Computed properties of Sr4AuCu3 (Pmm2)

This crystal was modelled from Ca4AuCu3 (Pmm2) by replacing Ca by Sr.

How was it computed?
r2SCAN: meta-GGA DFT (VASP), gave the structure
PBEsol: plane-wave DFT (VASP), relaxed for itself
PET-OMat-S: machine-learned potential, relaxed for itself

Computing times, on virtual CPUs of a shared Intel Xeon server
Method | k-points | One run
r2SCAN (VASP) | 10×9×4 | not given
r2SCAN (GPAW) | 10×9×4 | 7.7 min on 8 CPUs
PBEsol (VASP) | 10×9×4 | not given
MS0 (VASP) | 10×9×4 | not given
PET-OMat-S | n/a | under 1 s on 1 CPU
One run is the wall time to compute the 8-atom cell from scratch, at fixed geometry with those k-points, plus any analysis of its bands, orbitals and charges, which differs between methods.

The density of states is a broadened average over interpolated bands, and can be 20% or more from the value at the Fermi level itself.

What does the calculation predict?
Property | Method and value
Formation energy (eV/atom) | r2SCAN gives −0.245, PBEsol gives −0.213, PET-OMat-S gives −0.261
Volume per atom (Å³) | r2SCAN gives 28.63, PBEsol gives 27.47, PET-OMat-S gives 28.83
Bulk modulus (GPa) | PET-OMat-S gives 30
Density of states at E_F (states/eV per atom) | r2SCAN gives 0.53, PBEsol gives 0.54

It has no band gap in r2SCAN.

What is known of its stability?
At 0 K, PET-OMat-S finds no imaginary vibration in a supercell of 64 atoms.

Where are the atoms?
The crystal is orthorhombic (Pmm2). Its primitive cell in POSCAR format:
Sr4AuCu3
1.0
4.4263 0 0
0 4.4825 0
0 0 11.544
Sr Cu Au
4 3 1
Direct
0 0 0.0027
0 0.5 0.284
0.5 0 0.5056
0.5 0.5 0.7842
0 0 0.6953
0 0.5 0.5942
0.5 0 0.2045
0.5 0.5 0.0792